Computed properties of Cs3LiMoWO8 (P3m1)

Cs3LiMoWO8 was built from Cs3NaMo2O8 (P-3m1) by replacing 50% of the Mo by W in an ordered pattern, then replacing Na by Li.

How was it computed?
We optimised the atoms and lattice with plane-wave HSE06 in our DFT code, keeping the symmetry. For comparison we relaxed it with r2SCAN (our DFT code) and the machine-learned potential PET-OMat-S.

Computing times, on virtual CPUs of a shared AMD EPYC server
Method | k-points | One run
HSE06 (our DFT code) | 3×3×2 | 89 s on 1 CPU
r2SCAN (our DFT code) | 5×5×3 | 62 s on 1 CPU
rSCAN (VASP) | 5×5×3 | not given
mTASK (VASP) | 5×5×3 | not given
DD-RSH-CAM (our DFT code) | 3×3×2 | 1.9 min on 1 CPU
HSE06+BSE (VASP) | 4×4×3 | not given
PET-OMat-S | n/a | under 1 s on 1 CPU
One run is the wall time to compute the 14-atom cell from scratch, at fixed geometry with those k-points, plus any analysis of its bands, orbitals and charges, which differs between methods. One run of DD-RSH-CAM (our DFT code) leaves out the run for its permittivity. Semilocal runs correct the energies, forces and stresses of HSE06 (our DFT code) for a coarse k-mesh, and a single run's time leaves them out. The time of a method with +BSE in its name includes its semilocal bands and screening, but not the run whose gap it borrows.

An atom moved by 1.2 Å as the cell relaxed, so its bonds may not be those that it was built with. Spin-orbit coupling is left out of the properties listed below, though the crystal holds W. The HSE06 k-mesh is coarse, which can put its gap about 0.05 eV off.

What does the calculation predict?
Property | Method and value
Band gap (eV) | HSE06 gives 5.95, r2SCAN gives 4.81
Formation energy (eV/atom) | HSE06 gives −2.135, r2SCAN gives −2.303
Volume per atom (Å³) | HSE06 gives 21.40, r2SCAN gives 20.63, PET-OMat-S gives 22.07
Bulk modulus (GPa) | PET-OMat-S gives 17
Harmonic-mean electron mass (m_e) | r2SCAN gives 2.789
Shear modulus (GPa) | PET-OMat-S gives 6

In HSE06 the gap is nearly direct. The hybrid DD-RSH-CAM in our DFT code disagrees on the band gap, giving 8.54 eV. Excitons were added by the Bethe-Salpeter equation (HSE06+BSE, in VASP), on PBEsol bands moved rigidly to the gap of HSE06. In tests, such excitons' binding energies lay up to 35% above those of published calculations. The ions are held still. In a polar crystal their screening weakens the real binding, at times severalfold if it is well under 1 eV. The equation's k-mesh and limited bands can put its refractive index 5% off, or 10% near the absorption edge. HSE06's gap is often 1 to 3 eV too narrow in a wide-gap crystal, and about 1 eV in a thin film, which puts the excitons too low by as much, and an index up to 15% too high. In HSE06+BSE, the lowest direct exciton's binding energy is 2.62 eV, the lowest bright exciton's energy is 4.25 eV and the mean refractive index at 589 nm is 1.76. The binding energy counts from the smallest direct gap, and that exciton is dark or weak.

What is known of its stability?
At 0 K, HSE06 finds no imaginary vibration at the zone centre.

Where are the atoms?
The crystal is trigonal, P3m1 (No. 156), with a = 6.310 Å, c = 8.687 Å. Its sites are O 1b (1/3, 2/3, 0.973), 1c (2/3, 1/3, 0.993), 3d (0.1790, 0.3581, 0.703), 3d (0.3680, 0.1840, 0.270); Li 1a (0, 0, 0.665); W 1b (1/3, 2/3, 0.773); Mo 1c (2/3, 1/3, 0.195); Cs 1a (0, 0, 0.027), 1b (1/3, 2/3, 0.325), 1c (2/3, 1/3, 0.629).